Relaxed structures: Ni6BSi2

Biaxial strain was applied to Ni6BSi2 in the (0001) plane. Positive strain is tensile. The atoms and the rest of the lattice relaxed, so that the only stress is the imposed one.

Ni6BSi2 (P-62m), -1% biaxial strain in the (0001) plane, relaxed in PBE (VASP):
{"group": "P-62m", "cell": {"a": 6.073, "c": 2.905}, "sites": [["B", "1b", 0, 0, 0.5], ["Ni", "3f", 0, 0.2443, 0], ["Ni", "3g", 0, 0.6103, 0.5], ["Si", "2c", "1/3", "2/3", 0]]}

Ni6BSi2 (P-62m), -0.5% biaxial strain in the (0001) plane, relaxed in PBE (VASP):
{"group": "P-62m", "cell": {"a": 6.104, "c": 2.88}, "sites": [["B", "1b", 0, 0, 0.5], ["Ni", "3f", 0, 0.2445, 0], ["Ni", "3g", 0, 0.6103, 0.5], ["Si", "2c", "1/3", "2/3", 0]]}

Ni6BSi2 (P-62m), +0.5% biaxial strain in the (0001) plane, relaxed in PBE (VASP):
{"group": "P-62m", "cell": {"a": 6.165, "c": 2.831}, "sites": [["B", "1b", 0, 0, 0.5], ["Ni", "3f", 0, 0.2447, 0], ["Ni", "3g", 0, 0.6102, 0.5], ["Si", "2c", "1/3", "2/3", 0]]}

Ni6BSi2 (P-62m), +1% biaxial strain in the (0001) plane, relaxed in PBE (VASP):
{"group": "P-62m", "cell": {"a": 6.196, "c": 2.808}, "sites": [["B", "1b", 0, 0, 0.5], ["Ni", "3f", 0, 0.2447, 0], ["Ni", "3g", 0, 0.6101, 0.5], ["Si", "2c", "1/3", "2/3", 0]]}

Ni6BSi2 (P-62m), +1% biaxial strain in the (0001) plane, other dimensions held, relaxed in PBE (VASP):
{"group": "P-62m", "cell": {"a": 6.196, "c": 2.855}, "sites": [["B", "1b", 0, 0, 0.5], ["Ni", "3f", 0, 0.2439, 0], ["Ni", "3g", 0, 0.6101, 0.5], ["Si", "2c", "1/3", "2/3", 0]]}
